Relaxed structures from a DFT study of As on Hf's site in HfSiO4 (I41/amd)

They can include metastable forms and reference structures, such as a clean host or a free molecule. Learned potentials proposed many of the starting structures, and made any amorphous part.

A periodic cell (AsHf15O64Si16, charge -1), relaxed in DD-RSH-CAM:
96
Lattice="6.5812 -6.5812 5.9708 6.5812 6.5812 5.9708 -6.5812 -6.5812 5.9708" pbc="T T T"
O -1.207 -1.646 2.663
O 1.208 -1.646 2.663
Si 0 -1.642 3.733
Hf 3.293 1.657 3.733
O 3.296 -2.843 4.149
O 3.289 -0.433 4.145
O 0 -2.848 4.805
O 0 -0.434 4.801
Hf 0.001 -4.934 5.228
Si 3.285 -1.636 5.226
O -4.487 -4.935 5.638
O -2.082 -4.928 5.645
O 2.083 -4.927 5.646
O 4.488 -4.935 5.639
O 2.084 1.651 5.646
O 4.491 1.653 5.64
O 2.064 -1.64 6.285
O 4.457 -1.626 6.328
Si -3.289 -4.93 6.717
Si 3.29 -4.93 6.718
Hf 0.001 -1.639 6.724
As 6.58 -1.6 6.702
Si 3.291 1.653 6.718
Hf 6.58 4.941 6.713
O 0 -6.13 7.14
O 6.582 -3.776 7.104
O 0 -3.725 7.133
O 6.582 0.479 7.103
O 6.582 2.87 7.146
O 6.582 -6.168 7.156
O -3.292 -6.136 7.79
O 3.292 -6.137 7.79
O -3.286 -3.731 7.795
O 3.287 -3.729 7.795
O 3.286 0.454 7.797
O 3.292 2.859 7.79
Hf -3.287 -8.22 8.21
Hf 3.288 -8.22 8.208
Si 0.001 -4.925 8.213
Si 6.581 -4.939 8.207
Hf 3.32 -1.638 8.201
Si 6.582 1.652 8.209
O -1.205 -8.215 8.607
O 1.206 -8.215 8.607
O -1.207 -1.637 8.627
O 1.208 -1.637 8.627
O 5.337 -1.633 8.707
O 7.826 -1.634 8.707
O -1.21 -4.921 9.278
O 1.211 -4.92 9.279
O 5.377 -4.931 9.29
O 7.786 -4.93 9.289
O 5.377 1.647 9.287
O 7.787 1.648 9.287
Si 0 -8.224 9.692
Hf 3.289 -4.925 9.701
Si 0 -1.637 9.703
Si 6.581 -1.639 9.712
Hf 3.284 1.647 9.703
Hf 9.88 1.647 9.706
O 3.287 -9.424 10.119
O 3.292 -7.015 10.116
O 3.276 -2.85 10.13
O 9.887 -2.851 10.13
O 3.276 -0.428 10.13
O 9.887 -0.428 10.13
O 0 -9.468 10.694
O 0 -6.989 10.716
O 0.001 -2.846 10.776
O 6.581 -2.845 10.8
O 0.001 -0.433 10.781
O 6.581 -0.434 10.8
Hf 0 -11.481 11.211
Si 3.297 -8.218 11.198
Hf -0.001 -4.951 11.2
Hf 6.582 -4.927 11.196
Si 3.285 -1.639 11.194
Si 9.878 -1.639 11.193
O 2.092 -4.927 11.61
O 4.497 -4.931 11.616
O 2.125 -8.208 12.299
O 4.518 -8.221 12.256
O 2.087 -1.641 12.277
O 4.491 -1.638 12.266
O 8.671 -1.639 12.265
O 11.076 -1.64 12.276
Si 3.291 -4.929 12.689
Hf 6.582 -1.639 12.687
O 6.582 -6.133 13.1
O 6.581 -3.728 13.113
O 3.295 -6.127 13.768
O 3.29 -3.722 13.761
Hf 3.261 -8.219 14.174
Si 6.582 -4.935 14.185
O 5.37 -4.946 15.247
O 7.793 -4.945 15.248

A periodic cell (AsHf15O64Si16, charge -2, net moment 1 μB), relaxed in DD-RSH-CAM:
96
Lattice="6.5812 -6.5812 5.9708 6.5812 6.5812 5.9708 -6.5812 -6.5812 5.9708" pbc="T T T"
O -1.213 -1.64 2.674
O 1.214 -1.64 2.674
Si 0 -1.64 3.732
Hf 3.3 1.661 3.731
O 3.312 -2.842 4.155
O 3.311 -0.435 4.154
O 0.001 -2.853 4.791
O 0 -0.426 4.791
Hf 0 -4.939 5.228
Si 3.293 -1.639 5.243
O -4.491 -4.927 5.637
O -2.086 -4.925 5.647
O 2.087 -4.925 5.646
O 4.492 -4.927 5.636
O 2.087 1.646 5.646
O 4.492 1.648 5.636
O 2.046 -1.639 6.268
O 4.433 -1.637 6.378
Si -3.296 -4.925 6.718
Si 3.296 -4.924 6.718
Hf 0 -1.639 6.712
As 6.581 -1.633 6.718
Si 3.296 1.646 6.718
Hf 6.582 4.942 6.723
O 6.581 -3.789 7.058
O 0.001 -3.719 7.11
O 6.581 0.507 7.057
O 6.581 -6.176 7.168
O 0.001 -6.118 7.151
O 6.581 2.895 7.167
O -3.295 -6.134 7.789
O 3.296 -6.133 7.789
O -3.294 -3.728 7.799
O 3.294 -3.729 7.799
O 3.294 0.451 7.799
O 3.296 2.855 7.789
Hf -3.282 -8.22 8.206
Hf 3.282 -8.22 8.209
Si 0 -4.904 8.209
Si 6.582 -4.929 8.193
Hf 3.323 -1.639 8.232
Si 6.582 1.649 8.193
O -1.214 -8.22 8.556
O 1.215 -8.22 8.555
O -1.202 -1.639 8.622
O 1.202 -1.639 8.622
O 5.231 -1.639 8.929
O 7.933 -1.639 8.929
O 5.378 -4.91 9.281
O 7.785 -4.91 9.282
O -1.224 -4.85 9.252
O 1.225 -4.85 9.252
O 5.378 1.63 9.28
O 7.785 1.63 9.281
Si 0 -8.22 9.645
Hf 3.282 -4.921 9.704
Si 0 -1.638 9.703
Hf 3.282 1.643 9.704
Hf 9.881 1.643 9.702
Si 6.582 -1.64 9.761
O 3.27 -9.424 10.125
O 3.271 -7.016 10.125
O 3.212 -2.864 10.154
O 9.952 -2.863 10.154
O 3.212 -0.415 10.154
O 9.952 -0.415 10.154
O 0 -9.57 10.478
O 0 -6.869 10.476
O 0 -2.841 10.784
O 0 -0.437 10.784
O 6.582 -2.854 10.851
O 6.582 -0.425 10.85
Hf 0.001 -11.478 11.176
Si 3.289 -8.22 11.213
Hf 0.001 -4.961 11.174
Hf 6.581 -4.921 11.199
Si 3.266 -1.639 11.197
Si 9.897 -1.639 11.197
O 2.09 -4.933 11.607
O 4.495 -4.935 11.617
O 4.536 -8.221 12.239
O 2.149 -8.218 12.348
O 2.081 -1.639 12.296
O 4.48 -1.639 12.255
O 8.683 -1.639 12.255
O 11.082 -1.639 12.297
Si 3.286 -4.935 12.689
Hf 6.581 -1.639 12.688
O 6.582 -6.14 13.081
O 6.582 -3.741 13.122
O 3.288 -6.131 13.77
O 3.286 -3.726 13.76
Hf 3.259 -8.22 14.201
Si 6.582 -4.955 14.18
O 5.357 -5.009 15.223
O 7.806 -5.009 15.223

A periodic cell (AsHf15O64Si16, charge -3), relaxed in DD-RSH-CAM:
96
Lattice="6.5812 -6.5812 5.9708 6.5812 6.5812 5.9708 -6.5812 -6.5812 5.9708" pbc="T T T"
O -1.217 -1.64 2.683
O 1.216 -1.64 2.684
Si -0.001 -1.64 3.737
Hf 3.313 1.662 3.734
O 3.33 -2.841 4.163
O 3.329 -0.437 4.162
O -0.001 -2.862 4.785
O -0.001 -0.418 4.786
Hf -0.001 -4.972 5.201
Si 3.299 -1.638 5.258
O -2.095 -4.94 5.637
O 2.096 -4.94 5.636
O 2.097 1.661 5.637
O -4.503 -4.892 5.651
O 4.503 -4.891 5.65
O 4.505 1.611 5.65
O 2.016 -1.64 6.238
O 4.386 -1.635 6.441
Si -3.296 -4.924 6.719
Si 3.297 -4.924 6.718
Hf -0.001 -1.639 6.697
Si 3.298 1.646 6.718
Hf 6.582 4.942 6.727
As 6.588 -1.623 6.947
O 0.001 -6.13 7.108
O 6.583 -3.786 7.086
O 0.001 -3.731 7.102
O 6.583 0.506 7.083
O 6.581 -6.181 7.168
O 6.581 2.899 7.166
O -3.298 -6.138 7.784
O 3.299 -6.138 7.784
O -3.265 -3.738 7.809
O 3.265 -3.739 7.809
O 3.266 0.46 7.809
O 3.299 2.86 7.783
Hf -3.274 -8.221 8.198
Hf 3.273 -8.221 8.202
Si 0 -4.925 8.187
Si 6.582 -4.944 8.197
Hf 3.259 -1.639 8.245
Si 6.582 1.665 8.197
O -1.214 -8.22 8.517
O 1.213 -8.22 8.516
O -1.179 -1.639 8.609
O 1.181 -1.639 8.608
O -1.22 -4.88 9.236
O 1.221 -4.879 9.236
O 4.993 -1.647 9.154
O 8.177 -1.648 9.165
O 5.371 -4.926 9.275
O 7.792 -4.926 9.277
O 5.37 1.646 9.273
O 7.793 1.646 9.275
Si 6.584 -1.639 9.536
Si 0 -8.219 9.613
Hf 3.27 -4.919 9.709
Si 0.001 -1.637 9.711
Hf 3.268 1.641 9.707
Hf 9.895 1.642 9.704
O 3.249 -9.423 10.136
O 3.249 -7.017 10.134
O 3.073 -2.894 10.188
O 10.094 -2.895 10.189
O 3.078 -0.386 10.186
O 10.09 -0.385 10.187
O 0 -6.872 10.448
O 0 -9.564 10.452
O 6.581 -0.425 10.748
O 6.581 -2.854 10.751
O 0 -2.847 10.78
O 0 -0.429 10.782
Hf 0.001 -11.433 11.17
Si 3.28 -8.219 11.229
Hf 0.001 -5.002 11.165
Hf 6.58 -4.888 11.174
Si 3.239 -1.64 11.18
Si 9.924 -1.64 11.18
O 2.077 -4.969 11.622
O 4.486 -4.921 11.609
O 4.562 -8.221 12.21
O 4.472 -1.639 12.216
O 8.691 -1.639 12.217
O 2.079 -1.638 12.321
O 11.083 -1.638 12.323
O 2.191 -8.216 12.414
Hf 6.58 -1.64 12.574
Si 3.284 -4.936 12.69
O 6.582 -6.128 13.075
O 6.582 -3.729 13.08
O 3.315 -6.122 13.78
O 3.282 -3.721 13.754
Hf 3.325 -8.22 14.216
Si 6.582 -4.934 14.16
O 5.361 -4.977 15.208
O 7.802 -4.978 15.208

A periodic cell (AsHf15O64Si16, net moment 1 μB), relaxed in DD-RSH-CAM:
96
Lattice="6.5812 -6.5812 5.9708 6.5812 6.5812 5.9708 -6.5812 -6.5812 5.9708" pbc="T T T"
O -1.202 -1.623 2.671
O 1.203 -1.622 2.672
Si 0 -1.627 3.75
Hf 3.297 1.658 3.733
O 3.317 -2.847 4.138
O 3.331 -0.438 4.148
O 0 -2.831 4.825
O 0 -0.423 4.821
Hf 0 -4.937 5.228
Si 3.344 -1.648 5.215
O -4.501 -4.923 5.644
O -2.089 -4.927 5.643
O 2.09 -4.927 5.642
O 4.502 -4.923 5.643
O 2.084 1.643 5.639
O 4.491 1.653 5.641
As 6.584 -1.754 6.325
O 4.615 -1.687 6.264
O 2.162 -1.637 6.308
Si -3.294 -4.926 6.72
Si 3.295 -4.926 6.719
Hf 0 -1.638 6.731
Si 3.29 1.644 6.718
Hf 6.582 4.945 6.74
O 6.582 -3.668 7.042
O 0.001 -6.137 7.142
O 6.581 -6.077 7.132
O 0.001 -3.726 7.143
O 6.583 0.481 7.071
O 6.581 2.874 7.156
O -3.297 -6.135 7.792
O 3.298 -6.134 7.792
O -3.29 -3.726 7.799
O 3.291 -3.727 7.799
O 3.298 0.443 7.797
O 3.291 2.853 7.789
Hf -3.303 -8.22 8.2
Hf 3.303 -8.22 8.202
Si 0 -4.932 8.217
Si 6.582 -4.847 8.193
Hf 3.346 -1.643 8.245
Si 6.582 1.626 8.201
O -1.213 -8.223 8.6
O 1.213 -8.223 8.599
O -1.203 -1.645 8.62
O 1.203 -1.644 8.62
O 5.286 -1.648 8.783
O 7.877 -1.647 8.781
O -1.2 -4.954 9.297
O 1.201 -4.954 9.296
O 5.378 -4.874 9.268
O 7.785 -4.875 9.268
O 5.38 1.644 9.288
O 7.783 1.645 9.289
Si 0 -8.204 9.622
Hf 3.286 -4.922 9.705
Si 0 -1.657 9.695
Si 6.582 -1.632 9.696
Hf 3.298 1.643 9.703
Hf 9.865 1.644 9.701
O 3.265 -9.429 10.108
O 3.251 -7.018 10.119
O 3.236 -2.853 10.144
O 9.927 -2.853 10.144
O 3.239 -0.424 10.143
O 9.924 -0.424 10.143
O 0.001 -9.39 10.769
O 0.001 -7.074 10.791
O 0 -2.844 10.794
O 6.583 -2.834 10.808
O 0 -0.45 10.783
O 6.582 -0.428 10.802
Hf 0.001 -11.574 11.185
Si 3.238 -8.229 11.185
Hf 0.001 -4.913 11.233
Hf 6.581 -4.907 11.193
Si 3.268 -1.638 11.201
Si 9.895 -1.638 11.202
O 2.091 -4.928 11.613
O 4.498 -4.938 11.61
O 1.965 -8.268 12.234
O 4.418 -8.219 12.279
O 2.071 -1.633 12.29
O 4.478 -1.639 12.268
O 8.685 -1.638 12.269
O 11.092 -1.633 12.29
Hf 6.581 -1.636 12.635
Si 3.292 -4.937 12.689
O 6.582 -6.136 13.11
O 6.582 -3.723 13.109
O 3.283 -6.139 13.767
O 3.29 -3.728 13.76
Hf 3.237 -8.225 14.215
Si 6.582 -4.93 14.178
O 5.383 -4.917 15.263
O 7.78 -4.918 15.262

A periodic cell (AsHf15O64Si16, charge +1), relaxed in r2SCAN:
96
Lattice="6.5812 -6.5812 5.9708 6.5812 6.5812 5.9708 -6.5812 -6.5812 5.9708" pbc="T T T"
O -1.218 -1.649 2.65
O 1.218 -1.649 2.65
Si 0 -1.649 3.723
Hf 3.299 1.639 3.74
O 3.388 -2.863 4.169
O 3.389 -0.435 4.169
O 0 -2.857 4.815
O 0 -0.443 4.816
Hf 0 -4.931 5.241
Si 3.467 -1.649 5.247
O -4.517 -4.934 5.637
O -2.082 -4.926 5.646
O 2.081 -4.926 5.646
O 4.517 -4.934 5.637
O 2.081 1.627 5.646
O 4.517 1.635 5.637
O 2.232 -1.649 6.324
O 4.736 -1.648 6.366
Si -3.305 -4.932 6.723
Si 3.305 -4.932 6.723
Hf 0 -1.649 6.685
Si 3.305 1.633 6.723
Hf 6.582 4.933 6.721
O 0 -6.131 7.139
O 6.581 -6.027 7.116
O 0 -3.697 7.106
O 6.582 -3.531 7.146
As 6.582 -1.651 7.102
O 6.582 0.23 7.146
O 6.581 2.727 7.116
O -3.3 -6.147 7.81
O 3.299 -6.147 7.81
O -3.332 -3.707 7.798
O 3.331 -3.707 7.798
O 3.331 0.409 7.798
O 3.3 2.849 7.811
Hf -3.268 -8.23 8.217
Hf 3.268 -8.23 8.217
Si 0 -4.905 8.201
Si 6.581 -4.843 8.224
Hf 3.253 -1.649 8.247
Si 6.582 1.543 8.223
O -1.211 -8.232 8.591
O 1.212 -8.231 8.591
O 5.41 -1.65 8.639
O -1.206 -1.649 8.605
O 1.207 -1.649 8.605
O 7.753 -1.65 8.64
O -1.226 -4.856 9.263
O 1.226 -4.856 9.263
O 5.365 -4.883 9.296
O 7.798 -4.883 9.296
O 5.365 1.583 9.296
O 7.798 1.583 9.296
Si 0 -8.23 9.702
Hf 3.282 -4.941 9.711
Si 0 -1.649 9.71
Hf 3.282 1.644 9.711
Hf 9.88 1.644 9.711
Si 6.581 -1.65 9.806
O 3.194 -9.444 10.14
O 3.194 -7.016 10.14
O 3.294 -2.857 10.12
O 9.87 -2.858 10.12
O 3.294 -0.44 10.12
O 9.869 -0.44 10.12
O 0 -9.53 10.632
O 0 -6.925 10.625
O 0 -2.858 10.797
O 6.581 -2.875 10.826
O 0 -0.439 10.796
O 6.581 -0.424 10.826
Hf 0 -11.489 11.138
Hf 0 -4.97 11.138
Si 3.115 -8.23 11.218
Hf 6.581 -4.949 11.211
Si 3.284 -1.649 11.212
Si 9.879 -1.649 11.212
O 4.5 -4.954 11.617
O 2.064 -4.946 11.608
O 1.846 -8.229 12.337
O 4.349 -8.23 12.294
O 2.065 -1.649 12.283
O 4.504 -1.649 12.283
O 8.66 -1.649 12.283
O 11.098 -1.648 12.284
Si 3.276 -4.948 12.694
Hf 6.581 -1.649 12.745
O 6.581 -6.182 13.077
O 6.582 -3.749 13.109
O 3.25 -6.172 13.768
O 3.281 -3.733 13.781
Hf 3.329 -8.231 14.217
Si 6.581 -4.974 14.172
O 5.356 -5.021 15.235
O 7.807 -5.02 15.235
